Relaxed structures: HfZr2O6

In HfZr2O6, every Hf atom was replaced by Ti, Ge or Nb. Each began in the structure of HfZr2O6, and the atoms and the lattice relaxed within its symmetry.

TiZr2O6 (P-3m1), unstable to distortion according to a learned potential, relaxed in PBE (VASP):
{"group": "P-3m1", "cell": {"a": 3.579, "c": 8.605}, "sites": [["O", "2c", 0, 0, 0.2364], ["O", "2d", "1/3", "2/3", 0.0714], ["O", "2d", "1/3", "2/3", 0.5882], ["Ti", "1a", 0, 0, 0], ["Zr", "2d", "1/3", "2/3", 0.3238]]}

GeZr2O6 (P-3m1), unstable to distortion according to a learned potential, relaxed in PBE (VASP):
{"group": "P-3m1", "cell": {"a": 3.569, "c": 8.674}, "sites": [["Ge", "1a", 0, 0, 0], ["O", "2c", 0, 0, 0.2323], ["O", "2d", "1/3", "2/3", 0.0717], ["O", "2d", "1/3", "2/3", 0.5886], ["Zr", "2d", "1/3", "2/3", 0.3232]]}

NbZr2O6 (P-3m1), unstable to distortion according to a learned potential, relaxed in PBE (VASP):
{"group": "P-3m1", "cell": {"a": 3.592, "c": 8.798}, "sites": [["Nb", "1a", 0, 0, 0], ["O", "2c", 0, 0, 0.2447], ["O", "2d", "1/3", "2/3", 0.0765], ["O", "2d", "1/3", "2/3", 0.5842], ["Zr", "2d", "1/3", "2/3", 0.3305]]}

GeZr2O6 (P-3m1), held on the lattice of HfZr2O6, relaxed in PBE (VASP):
{"group": "P-3m1", "cell": {"a": 3.608, "c": 8.839}, "sites": [["Ge", "1a", 0, 0, 0], ["O", "2c", 0, 0, 0.2325], ["O", "2d", "1/3", "2/3", 0.0732], ["O", "2d", "1/3", "2/3", 0.5895], ["Zr", "2d", "1/3", "2/3", 0.3228]]}
